Relaxed structures: Cd8SeTe7

The amount of Sb in Cd8SeTe7 was varied, by putting it in place of one Te atom (site 1 of 3) in cells of 32 and 16 atoms. In each cell the atoms and the lattice relaxed.

Cd8SeTe7 (Fmm2), relaxed in HSE06:
{"group": "Fmm2", "cell": {"a": 9.207, "b": 18.418, "c": 13.015}, "sites": [["Cd", "8b", 0.25, 0.25, 0.252], ["Cd", "8c", 0, 0.118, 0.0036], ["Cd", "8c", 0, 0.1263, 0.5007], ["Cd", "8d", 0.2395, 0, 0.2438], ["Se", "4a", 0, 0, 0.125], ["Te", "4a", 0, 0, 0.6253], ["Te", "8c", 0, 0.2467, 0.1248], ["Te", "16e", 0.2496, 0.1231, 0.875]]}

Sb substituting for Te (site 1 of 3) in Cd8SeTe7 (Fmm2), 7.14% Sb, relaxed in r2SCAN:
32
Lattice="-9.1514 -0.0001 0.0086 -0.006 9.1588 6.5463 0.0062 9.163 -6.5521" pbc="T T T"
Te -6.861 6.908 -4.93
Sb -2.281 6.91 -4.898
Te -6.86 11.385 -4.907
Te -2.272 11.391 -4.895
Cd -6.862 4.608 -3.282
Cd -2.289 4.651 -3.314
Cd -6.765 9.137 -3.17
Cd -2.395 9.081 -3.19
Te -4.579 13.677 -1.653
Te -0.001 4.507 -1.622
Te -4.572 4.626 -1.612
Te -9.149 9.177 -1.618
Se -4.579 9.174 -1.612
Te -9.133 13.81 -1.641
Cd -4.576 7 -0.053
Cd -0.089 16.178 -0.051
Cd -0.007 2.143 -0.043
Cd -4.565 2.297 0.006
Cd 0.001 6.848 -0.022
Cd -4.569 11.336 -0.036
Cd -0.006 11.498 -0.006
Cd -4.514 16.002 -0.02
Te -6.858 6.907 1.641
Te -2.29 6.904 1.638
Te -6.857 11.444 1.643
Te -2.291 11.43 1.652
Cd -6.87 4.563 3.217
Cd -2.283 4.569 3.244
Cd -6.964 9.178 3.333
Cd -2.192 9.166 3.356
Se -9.141 9.165 4.897
Te -4.585 9.16 4.893

Sb substituting for Te (site 1 of 3) in Cd8SeTe7 (Fmm2), 7.14% Sb, relaxed in PBEsol:
32
Lattice="-9.084 0.0003 0.0075 -0.0057 9.0616 6.4654 0.005 9.0648 -6.4698" pbc="T T T"
Te -6.811 6.834 -4.872
Sb -2.265 6.837 -4.845
Te -6.811 11.263 -4.849
Te -2.256 11.268 -4.833
Cd -2.27 4.601 -3.271
Cd -6.811 4.562 -3.24
Cd -6.717 9.036 -3.132
Cd -2.38 8.984 -3.147
Te -0.001 4.461 -1.604
Te -4.537 4.574 -1.595
Se -4.547 9.076 -1.593
Te 0 9.08 -1.612
Te -4.548 13.535 -1.634
Te -9.067 13.664 -1.622
Cd -0.008 2.122 -0.041
Cd -4.53 2.271 0.007
Cd -9.083 6.776 -0.013
Cd -4.544 6.921 -0.049
Cd -4.536 11.22 -0.034
Cd -0.008 11.375 -0.004
Cd -4.485 15.832 -0.01
Cd -0.079 16.003 -0.04
Te -6.808 6.833 1.619
Te -2.274 6.83 1.615
Te -6.808 11.326 1.619
Te -2.275 11.31 1.63
Cd -6.82 4.513 3.179
Cd -2.267 4.52 3.208
Cd -6.911 9.083 3.291
Cd -2.178 9.068 3.317
Se -9.074 9.066 4.834
Te -4.553 9.06 4.83

Sb substituting for Te (site 1 of 3) in Cd8SeTe7 (Fmm2), 7.14% Sb, relaxed in HSE06:
32
Lattice="-9.1066 -0.0043 0.0096 -0.0024 9.2288 6.557 0.0111 9.2277 -6.5555" pbc="T T T"
Te -6.825 6.953 -4.91
Sb -2.264 6.95 -4.856
Te -6.824 11.477 -4.901
Te -2.253 11.501 -4.894
Cd -6.73 9.22 -3.171
Cd -2.374 9.182 -3.217
Te -0.004 4.548 -1.622
Te -4.547 4.658 -1.608
Se -4.55 9.238 -1.612
Te 0.005 9.244 -1.62
Te -4.546 13.772 -1.636
Te -9.083 13.902 -1.624
Cd -0.006 2.17 -0.052
Cd -4.548 7.05 -0.059
Cd -0.077 16.293 -0.07
Cd -4.544 2.32 0.005
Cd 0.001 6.899 -0.024
Cd -4.545 11.408 -0.038
Cd 0 11.575 -0.005
Cd -4.498 16.112 -0.036
Te -6.819 6.954 1.65
Te -2.277 6.953 1.648
Te -6.818 11.519 1.66
Te -2.276 11.493 1.659
Cd -6.833 4.602 3.224
Cd -2.268 4.613 3.243
Cd -2.284 13.87 3.224
Cd -6.92 9.233 3.339
Cd -2.176 9.224 3.349
Cd -6.829 13.848 3.277
Se -9.094 9.233 4.917
Te -4.55 9.23 4.921

Sb substituting for Te (site 1 of 3) in Cd8SeTe7 (Fmm2), 14.3% Sb, relaxed in r2SCAN:
16
Lattice="-4.5819 -0.0019 6.5255 4.5314 0.0001 6.4901 4.5587 9.241 -0.019" pbc="T T T"
Sb 2.297 6.968 1.637
Cd 2.253 4.65 3.126
Te 4.525 4.56 4.872
Te 0.014 4.676 4.897
Te 4.534 9.235 4.873
Cd 4.526 2.181 6.443
Cd -0.023 2.337 6.497
Cd 4.563 6.895 6.484
Cd -0.088 7.075 6.455
Te 2.246 6.963 8.13
Te -2.305 2.239 8.162
Te 2.264 2.303 8.152
Cd 2.246 4.641 9.749
Cd 6.676 9.2 9.748
Cd 2.341 9.217 9.857
Se -0.025 0.015 11.398

Sb substituting for Te (site 1 of 3) in Cd8SeTe7 (Fmm2), 14.3% Sb, relaxed in PBEsol:
16
Lattice="-4.5353 -0.0016 6.4556 4.4843 -0.0001 6.4199 4.5113 9.148 -0.0191" pbc="T T T"
Sb 2.273 6.897 1.621
Cd 2.229 4.596 3.094
Te 4.475 4.516 4.819
Te 0.015 4.629 4.845
Te 4.485 9.141 4.82
Cd 4.479 2.162 6.372
Cd -0.024 2.312 6.426
Cd 4.515 6.826 6.415
Cd -0.084 7.002 6.384
Te 2.22 6.892 8.04
Te -2.283 2.215 8.073
Te 2.241 2.282 8.065
Cd 2.22 4.596 9.645
Cd 6.61 9.114 9.643
Cd 2.313 9.122 9.75
Se -0.024 0.014 11.275

Sb substituting for Te (site 1 of 3) in Cd8SeTe7 (Fmm2), 14.3% Sb, relaxed in HSE06:
16
Lattice="-4.5852 -0.0019 6.5355 4.5385 -0.0004 6.5027 4.5634 9.2495 -0.018" pbc="T T T"
Sb 2.3 6.971 1.647
Cd 2.257 4.65 3.144
Te 4.535 4.568 4.882
Te 0.01 4.676 4.905
Te 4.543 9.243 4.882
Cd 4.534 2.185 6.454
Cd -0.023 2.336 6.51
Cd 4.566 6.905 6.494
Cd -0.081 7.077 6.462
Te 2.25 6.968 8.147
Te -2.308 2.245 8.172
Te 2.267 2.304 8.162
Cd 2.251 4.64 9.764
Cd 6.69 9.214 9.769
Cd 2.345 9.23 9.869
Se -0.025 0.014 11.417
